Relaxed structures: SbFeO3

In SbFeO3, one Sb atom in 6 was replaced by Zn, Sn or Pb. All runs used one cell of 30 atoms, in which the atoms and the lattice relaxed.

SbFeO3 (R3c), spin-polarized, relaxed in PBEsol (VASP):
{"group": "R3c", "cell": {"a": 5.54, "c": 13.722}, "sites": [["Fe", "6a", 0, 0, 0.2233], ["O", "18b", 0.1149, 0.3574, 0.2813], ["Sb", "6a", 0, 0, 0.0099]]}

Zn substituting for Sb in SbFeO3 (R3c), 1 in 6, spin-polarized, relaxed in PBEsol (VASP):
30
Lattice="-5.4029 0 0 -2.7014 4.679 0 0 0 -13.6653" pbc="T T T"
O -6.452 2.037 -12.977
O -3.941 2.752 -12.977
O -5.816 4.569 -12.977
Fe -2.701 1.56 -12.154
Sb -5.403 3.119 -11.456
O -1.658 0.447 -10.645
O -4.186 1.213 -10.645
O -2.26 3.019 -10.645
Fe 0 0 -9.701
Sb -2.701 1.56 -9.233
O -6.227 1.497 -8.399
O -3.586 3.217 -8.399
O -6.396 4.644 -8.399
Fe -5.403 3.119 -7.582
Zn 0 0 -6.758
O -4.549 1.784 -6.141
O -6.986 3.048 -6.141
O -4.674 4.526 -6.141
Fe -2.701 1.56 -5.43
Sb -5.403 3.119 -4.682
O -3.73 0.458 -3.913
O -1.233 1.22 -3.913
O -3.141 3.001 -3.913
Fe 0 0 -3.08
Sb -2.701 1.56 -2.422
O -5.001 1.453 -1.618
O -7.047 3.605 -1.618
O -4.161 4.301 -1.618
Fe -5.403 3.119 -0.764
Sb 0 0 -0.114

Sn substituting for Sb in SbFeO3 (R3c), 1 in 6, spin-polarized, relaxed in PBEsol (VASP):
30
Lattice="-5.4768 0 0 -2.7384 4.743 0 0 0 -13.6761" pbc="T T T"
O -6.542 2.075 -12.988
O -4.002 2.783 -12.988
O -5.886 4.628 -12.988
Fe -2.738 1.581 -12.166
Sb -5.477 3.162 -11.494
O -1.673 0.486 -10.712
O -4.219 1.205 -10.712
O -2.323 3.051 -10.712
Fe 0 0 -9.885
Sb -2.738 1.581 -9.223
O -5.941 1.476 -8.427
O -3.784 3.603 -8.427
O -6.705 4.407 -8.427
Fe -5.477 3.162 -7.649
Sn 0 0 -6.962
O -4.598 1.777 -6.11
O -7.115 3.094 -6.11
O -4.717 4.615 -6.11
Fe -2.738 1.581 -5.296
Sb -5.477 3.162 -4.636
O -3.749 0.43 -3.853
O -1.237 1.281 -3.853
O -3.23 3.031 -3.853
Fe 0 0 -3.048
Sb -2.738 1.581 -2.353
O -5.057 1.465 -1.591
O -7.156 3.647 -1.591
O -4.217 4.374 -1.591
Fe -5.477 3.162 -0.764
Sb 0 0 -0.1

Pb substituting for Sb in SbFeO3 (R3c), 1 in 6, spin-polarized, relaxed in PBEsol (VASP):
30
Lattice="-5.4883 0 0 -2.7441 4.753 0 0 0 -13.8505" pbc="T T T"
O -6.563 2.09 -13.15
O -4.017 2.777 -13.15
O -5.885 4.639 -13.15
Fe -2.744 1.584 -12.36
Sb -5.488 3.169 -11.663
O -1.68 0.47 -10.848
O -4.241 1.22 -10.848
O -2.311 3.063 -10.848
Fe 0 0 -9.963
Sb -2.744 1.584 -9.45
O -6.317 1.57 -8.629
O -3.69 3.25 -8.629
O -6.458 4.685 -8.629
Fe -5.488 3.169 -7.748
Pb 0 0 -6.762
O -4.373 2.172 -6.185
O -6.909 2.701 -6.185
O -5.183 4.633 -6.185
Fe -2.744 1.584 -5.364
Sb -5.488 3.169 -4.731
O -3.857 0.546 -3.892
O -1.288 1.14 -3.892
O -3.087 3.067 -3.892
Fe 0 0 -3.037
Sb -2.744 1.584 -2.428
O -5.103 1.47 -1.58
O -7.152 3.684 -1.58
O -4.21 4.351 -1.58
Fe -5.488 3.169 -0.766
Sb 0 0 -0.104
